Relaxed structures: Zn2PN3

In Zn2PN3, one P atom in 6 was replaced by Ge, As or Sn. All runs used one cell of 36 atoms, in which the atoms and the lattice relaxed.

Zn2PN3 (Cmc21), relaxed in r2SCAN+D3(BJ)-ATM:
{"group": "Cmc2_1", "cell": {"a": 9.307, "b": 5.435, "c": 4.919}, "sites": [["N", "4a", 0, 0.3809, 0.6662], ["N", "8b", 0.1446, 0.1956, 0.0958], ["P", "4a", 0, 0.3399, 0.0126], ["Zn", "8b", 0.1649, 0.1594, 0.5002]]}

Ge substituting for P in Zn2PN3 (Cmc21), 1 in 6, spin-polarized, relaxed in r2SCAN:
36
Lattice="4.6881 -2.733 -4.9715 -4.6881 -2.733 -4.9715 0 5.4768 -4.9775" pbc="T T T"
N -1.503 1.006 -12.969
N 1.503 1.006 -12.969
N 0 -3.353 -10.784
N 0 2.075 -10.618
N -1.363 -1.045 -10.467
N 1.363 -1.045 -10.467
N -3.342 1.668 -10.419
N 3.342 1.668 -10.419
P 0 -1.809 -10.03
Zn -1.549 0.886 -9.926
Zn 1.549 0.886 -9.926
N 0 -1.944 -8.362
N 0 3.398 -8.259
N -3.336 -1.653 -7.931
N 3.336 -1.653 -7.931
N -1.34 1.063 -7.92
N 1.34 1.063 -7.92
Ge 0 -3.609 -7.514
Zn -1.529 -0.871 -7.459
Zn 1.529 -0.871 -7.459
Zn -3.119 1.857 -7.479
P 0 1.867 -7.515
Zn 3.119 1.857 -7.479
N 0 2.09 -5.799
N -1.334 -1.068 -5.453
N 1.334 -1.068 -5.453
Zn -3.12 -1.858 -4.989
P 0 -1.875 -4.993
Zn 3.12 -1.858 -4.989
Zn -1.557 0.87 -4.968
Zn 1.557 0.87 -4.968
P 0 3.608 -5.036
N 0 3.38 -3.328
Zn -1.517 -0.871 -2.471
Zn 1.517 -0.871 -2.471
P 0 1.875 -2.55

Ge substituting for P in Zn2PN3 (Cmc21), 1 in 6, spin-polarized, relaxed in PBEsol:
36
Lattice="4.6697 -2.7249 -4.9792 -4.6697 -2.7249 -4.9792 0 5.4596 -4.9846" pbc="T T T"
N -1.507 0.997 -12.995
N 1.507 0.997 -12.995
N 0 -3.352 -10.799
N 0 2.057 -10.628
N -1.368 -1.038 -10.487
N 1.368 -1.038 -10.487
N -3.319 1.668 -10.442
N 3.319 1.668 -10.442
P 0 -1.803 -10.045
Zn -1.542 0.882 -9.934
Zn 1.542 0.882 -9.934
N 0 -1.928 -8.371
N 0 3.395 -8.27
N -3.314 -1.654 -7.951
N 3.314 -1.654 -7.951
N -1.345 1.053 -7.938
N 1.345 1.053 -7.938
Ge 0 -3.601 -7.523
Zn -1.522 -0.87 -7.466
Zn 1.522 -0.87 -7.466
Zn -3.111 1.851 -7.485
P 0 1.858 -7.526
Zn 3.111 1.851 -7.485
N 0 2.074 -5.805
N -1.339 -1.06 -5.469
N 1.339 -1.06 -5.469
Zn -3.113 -1.85 -4.992
P 0 -1.868 -5.001
Zn 3.113 -1.85 -4.992
Zn -1.547 0.868 -4.972
Zn 1.547 0.868 -4.972
P 0 3.599 -5.045
N 0 3.379 -3.33
P 0 1.867 -2.554
Zn -1.509 -0.868 -2.469
Zn 1.509 -0.868 -2.469

Ge substituting for P in Zn2PN3 (Cmc21), 1 in 6, spin-polarized, relaxed in r2SCAN+D3(BJ)-ATM:
36
Lattice="4.6765 -2.7265 -4.9595 -4.6765 -2.7265 -4.9595 0 5.4637 -4.9655" pbc="T T T"
N -1.501 1.002 -12.938
N 1.501 1.002 -12.938
N 0 -3.347 -10.757
N 0 2.068 -10.591
N -1.361 -1.042 -10.442
N 1.361 -1.042 -10.442
N -3.332 1.665 -10.394
N 3.332 1.665 -10.394
P 0 -1.804 -10.005
Zn -1.545 0.884 -9.902
Zn 1.545 0.884 -9.902
N 0 -1.938 -8.34
N 0 3.391 -8.238
N -3.326 -1.65 -7.912
N 3.326 -1.65 -7.912
N -1.338 1.059 -7.901
N 1.338 1.059 -7.901
Ge 0 -3.601 -7.494
Zn -3.112 1.851 -7.462
P 0 1.861 -7.496
Zn 3.112 1.851 -7.462
Zn -1.525 -0.87 -7.441
Zn 1.525 -0.87 -7.441
N 0 2.084 -5.783
N -1.332 -1.064 -5.44
N 1.332 -1.064 -5.44
Zn -3.114 -1.852 -4.979
P 0 -1.87 -4.98
Zn 3.114 -1.852 -4.979
Zn -1.552 0.869 -4.957
Zn 1.552 0.869 -4.957
P 0 3.6 -5.023
N 0 3.374 -3.318
Zn -1.513 -0.868 -2.465
Zn 1.513 -0.868 -2.465
P 0 1.869 -2.543

As substituting for P in Zn2PN3 (Cmc21), 1 in 6, relaxed in r2SCAN:
36
Lattice="4.6866 -2.7291 -4.9679 -4.6866 -2.7291 -4.9679 0 5.4712 -4.975" pbc="T T T"
N -1.46 1.027 -12.949
N 1.46 1.027 -12.949
N 0 -3.359 -10.774
N 0 2.071 -10.65
N -1.359 -1.051 -10.443
N 1.359 -1.051 -10.443
N -3.338 1.666 -10.416
N 3.338 1.666 -10.416
P 0 -1.82 -10.034
Zn -1.565 0.872 -9.912
Zn 1.565 0.872 -9.912
N 0 -1.969 -8.327
N 0 3.396 -8.267
N -3.334 -1.651 -7.928
N 3.334 -1.651 -7.928
N -1.345 1.074 -7.922
N 1.345 1.074 -7.922
As 0 -3.606 -7.515
Zn -3.124 1.845 -7.463
Zn 3.124 1.845 -7.463
P 0 1.865 -7.512
Zn -1.548 -0.852 -7.445
Zn 1.548 -0.852 -7.445
N 0 2.086 -5.797
N -1.343 -1.067 -5.446
N 1.343 -1.067 -5.446
Zn -3.126 -1.861 -5
Zn 3.126 -1.861 -5
P 0 -1.849 -4.999
Zn -1.551 0.875 -4.965
Zn 1.551 0.875 -4.965
P 0 3.609 -5.038
N 0 3.383 -3.324
P 0 1.869 -2.555
Zn -1.513 -0.864 -2.471
Zn 1.513 -0.864 -2.471

As substituting for P in Zn2PN3 (Cmc21), 1 in 6, relaxed in PBEsol:
36
Lattice="4.6704 -2.7195 -4.9747 -4.6704 -2.7195 -4.9747 0 5.4538 -4.9829" pbc="T T T"
N -1.466 1.019 -12.975
N 1.466 1.019 -12.975
N 0 -3.356 -10.787
N 0 2.056 -10.659
N -1.364 -1.041 -10.463
N 1.364 -1.041 -10.463
N -3.317 1.668 -10.438
N 3.317 1.668 -10.438
P 0 -1.811 -10.048
Zn -1.558 0.872 -9.922
Zn 1.558 0.872 -9.922
N 0 -1.951 -8.336
N 0 3.394 -8.277
N -3.313 -1.65 -7.946
N 3.313 -1.65 -7.946
N -1.35 1.065 -7.939
N 1.35 1.065 -7.939
As 0 -3.596 -7.524
Zn -1.541 -0.85 -7.451
Zn 1.541 -0.85 -7.451
Zn -3.117 1.837 -7.469
Zn 3.117 1.837 -7.469
P 0 1.857 -7.524
N 0 2.071 -5.803
N -1.347 -1.057 -5.461
N 1.347 -1.057 -5.461
Zn -3.119 -1.851 -5.003
Zn 3.119 -1.851 -5.003
P 0 -1.84 -5.006
Zn -1.543 0.874 -4.969
Zn 1.543 0.874 -4.969
P 0 3.6 -5.046
N 0 3.381 -3.326
P 0 1.861 -2.559
Zn -1.506 -0.861 -2.469
Zn 1.506 -0.861 -2.469

As substituting for P in Zn2PN3 (Cmc21), 1 in 6, relaxed in r2SCAN+D3(BJ)-ATM:
36
Lattice="4.6752 -2.7224 -4.9559 -4.6752 -2.7224 -4.9559 0 5.4578 -4.9631" pbc="T T T"
N -1.458 1.024 -12.919
N 1.458 1.024 -12.919
N 0 -3.352 -10.746
N 0 2.065 -10.623
N -1.357 -1.047 -10.418
N 1.357 -1.047 -10.418
N -3.328 1.663 -10.392
N 3.328 1.663 -10.392
P 0 -1.815 -10.008
Zn -1.561 0.871 -9.889
Zn 1.561 0.871 -9.889
N 0 -1.963 -8.305
N 0 3.389 -8.246
N -3.325 -1.648 -7.909
N 3.325 -1.648 -7.909
N -1.343 1.07 -7.903
N 1.343 1.07 -7.903
As 0 -3.598 -7.496
P 0 1.859 -7.493
Zn -1.544 -0.851 -7.428
Zn 1.544 -0.851 -7.428
Zn -3.118 1.839 -7.446
Zn 3.118 1.839 -7.446
N 0 2.079 -5.781
N -1.341 -1.063 -5.434
N 1.341 -1.063 -5.434
Zn -3.12 -1.855 -4.989
Zn 3.12 -1.855 -4.989
P 0 -1.844 -4.986
Zn -1.547 0.874 -4.955
Zn 1.547 0.874 -4.955
P 0 3.601 -5.025
N 0 3.376 -3.314
Zn -1.509 -0.862 -2.466
Zn 1.509 -0.862 -2.466
P 0 1.863 -2.548

As substituting for P in Zn2PN3 (Cmc21), 1 in 6, relaxed in HSE06:
36
Lattice="4.6998 -2.7361 -4.96 -4.6998 -2.7361 -4.96 0 5.4836 -4.9662" pbc="T T T"
N -1.455 1.034 -12.921
N 1.455 1.034 -12.921
N 0 -3.36 -10.759
N 0 2.084 -10.641
N -1.357 -1.058 -10.421
N 1.357 -1.058 -10.421
N -3.353 1.665 -10.394
N 3.353 1.665 -10.394
P 0 -1.829 -10.018
Zn -1.568 0.874 -9.9
Zn 1.568 0.874 -9.9
N 0 -1.986 -8.316
N 0 3.395 -8.257
N -3.349 -1.652 -7.909
N 3.349 -1.652 -7.909
N -1.343 1.08 -7.905
N 1.343 1.08 -7.905
As 0 -3.61 -7.503
Zn -3.133 1.849 -7.454
Zn 3.133 1.849 -7.454
P 0 1.871 -7.5
Zn -1.552 -0.854 -7.436
Zn 1.552 -0.854 -7.436
N 0 2.098 -5.791
N -1.341 -1.074 -5.433
N 1.341 -1.074 -5.433
Zn -3.134 -1.867 -4.993
P 0 -1.857 -4.992
Zn 3.134 -1.867 -4.993
Zn -1.555 0.877 -4.959
Zn 1.555 0.877 -4.959
P 0 3.613 -5.029
N 0 3.382 -3.321
Zn -1.518 -0.869 -2.471
Zn 1.518 -0.869 -2.471
P 0 1.875 -2.549

Sn substituting for P in Zn2PN3 (Cmc21), 1 in 6, relaxed in r2SCAN:
36
Lattice="4.7204 -2.7415 -5.0304 -4.7204 -2.7415 -5.0304 0 5.4924 -5.0356" pbc="T T T"
N -1.664 0.935 -13.196
N 1.664 0.935 -13.196
N 0 -3.341 -10.927
N -1.378 -1.029 -10.625
N 1.378 -1.029 -10.625
N 0 2.06 -10.602
N -3.37 1.665 -10.545
N 3.37 1.665 -10.545
P 0 -1.771 -10.183
Zn -1.584 0.88 -9.99
Zn 1.584 0.88 -9.99
N 0 -1.829 -8.525
N 0 3.416 -8.332
N -3.362 -1.65 -8.023
N 3.362 -1.65 -8.023
N -1.333 1.057 -7.994
N 1.333 1.057 -7.994
Sn 0 -3.646 -7.599
Zn -3.112 1.831 -7.567
Zn 3.112 1.831 -7.567
P 0 1.873 -7.587
Zn -1.544 -0.867 -7.535
Zn 1.544 -0.867 -7.535
N 0 2.093 -5.863
N -1.325 -1.071 -5.521
N 1.325 -1.071 -5.521
Zn -3.115 -1.868 -5.089
Zn 3.115 -1.868 -5.089
P 0 3.615 -5.098
P 0 -1.88 -5.012
Zn -1.572 0.876 -5.017
Zn 1.572 0.876 -5.017
N 0 3.394 -3.379
P 0 1.891 -2.584
Zn -1.484 -0.867 -2.484
Zn 1.484 -0.867 -2.484

Sn substituting for P in Zn2PN3 (Cmc21), 1 in 6, relaxed in PBEsol:
36
Lattice="4.7028 -2.7306 -5.0339 -4.7028 -2.7306 -5.0339 0 5.4749 -5.0414" pbc="T T T"
N -1.665 0.931 -13.212
N 1.665 0.931 -13.212
N 0 -3.337 -10.933
N -1.383 -1.019 -10.637
N 1.383 -1.019 -10.637
N -3.348 1.67 -10.56
N 3.348 1.67 -10.56
N 0 2.045 -10.604
P 0 -1.763 -10.19
Zn -1.58 0.879 -9.993
Zn 1.58 0.879 -9.993
N 0 -1.81 -8.526
N 0 3.413 -8.339
N -3.34 -1.649 -8.039
N 3.34 -1.649 -8.039
N -1.339 1.049 -8.007
N 1.339 1.049 -8.007
Sn 0 -3.63 -7.598
Zn -3.105 1.826 -7.569
Zn 3.105 1.826 -7.569
P 0 1.866 -7.596
Zn -1.539 -0.865 -7.538
Zn 1.539 -0.865 -7.538
N 0 2.079 -5.867
N -1.329 -1.061 -5.534
N 1.329 -1.061 -5.534
Zn -3.11 -1.856 -5.089
Zn 3.11 -1.856 -5.089
P 0 3.607 -5.104
P 0 -1.869 -5.016
Zn -1.563 0.875 -5.02
Zn 1.563 0.875 -5.02
N 0 3.393 -3.38
P 0 1.883 -2.588
Zn -1.477 -0.862 -2.481
Zn 1.477 -0.862 -2.481

Sn substituting for P in Zn2PN3 (Cmc21), 1 in 6, relaxed in r2SCAN+D3(BJ)-ATM:
36
Lattice="4.7082 -2.7347 -5.0186 -4.7082 -2.7347 -5.0186 0 5.478 -5.0234" pbc="T T T"
N -1.661 0.93 -13.167
N 1.661 0.93 -13.167
N 0 -3.335 -10.899
N -1.376 -1.026 -10.601
N 1.376 -1.026 -10.601
N 0 2.053 -10.575
N -3.36 1.662 -10.52
N 3.36 1.662 -10.52
P 0 -1.766 -10.158
Zn -1.581 0.877 -9.966
Zn 1.581 0.877 -9.966
N 0 -1.824 -8.502
N 0 3.407 -8.311
N -3.351 -1.647 -8.005
N 3.351 -1.647 -8.005
N -1.331 1.052 -7.975
N 1.331 1.052 -7.975
Sn 0 -3.639 -7.58
Zn -3.106 1.824 -7.551
Zn 3.106 1.824 -7.551
P 0 1.867 -7.568
Zn -1.54 -0.866 -7.517
Zn 1.54 -0.866 -7.517
N 0 2.086 -5.847
N -1.323 -1.067 -5.508
N 1.323 -1.067 -5.508
Zn -3.11 -1.861 -5.08
Zn 3.11 -1.861 -5.08
P 0 3.607 -5.085
P 0 -1.875 -4.999
Zn -1.567 0.875 -5.007
Zn 1.567 0.875 -5.007
N 0 3.387 -3.369
P 0 1.886 -2.578
Zn -1.48 -0.864 -2.478
Zn 1.48 -0.864 -2.478

Sn substituting for P in Zn2PN3 (Cmc21), 1 in 6, relaxed in HSE06:
36
Lattice="4.738 -2.7479 -5.0184 -4.738 -2.7479 -5.0184 0 5.5125 -5.0275" pbc="T T T"
N -1.658 0.947 -13.155
N 1.658 0.947 -13.155
N 0 -3.336 -10.904
N -1.375 -1.031 -10.598
N 1.375 -1.031 -10.598
N 0 2.083 -10.589
N -3.391 1.669 -10.515
N 3.391 1.669 -10.515
P 0 -1.776 -10.164
Zn -1.583 0.892 -9.978
Zn 1.583 0.892 -9.978
N 0 -1.843 -8.509
N 0 3.425 -8.32
N -3.38 -1.647 -7.997
N 3.38 -1.647 -7.997
N -1.331 1.071 -7.976
N 1.331 1.071 -7.976
Sn 0 -3.65 -7.585
Zn -3.122 1.837 -7.558
Zn 3.122 1.837 -7.558
P 0 1.889 -7.577
Zn -1.547 -0.861 -7.522
Zn 1.547 -0.861 -7.522
N 0 2.113 -5.858
N -1.324 -1.075 -5.503
N 1.324 -1.075 -5.503
Zn -3.116 -1.877 -5.077
Zn 3.116 -1.877 -5.077
P 0 3.624 -5.086
P 0 -1.883 -5.001
Zn -1.575 0.88 -5.01
Zn 1.575 0.88 -5.01
N 0 3.394 -3.376
P 0 1.901 -2.578
Zn -1.487 -0.871 -2.483
Zn 1.487 -0.871 -2.483
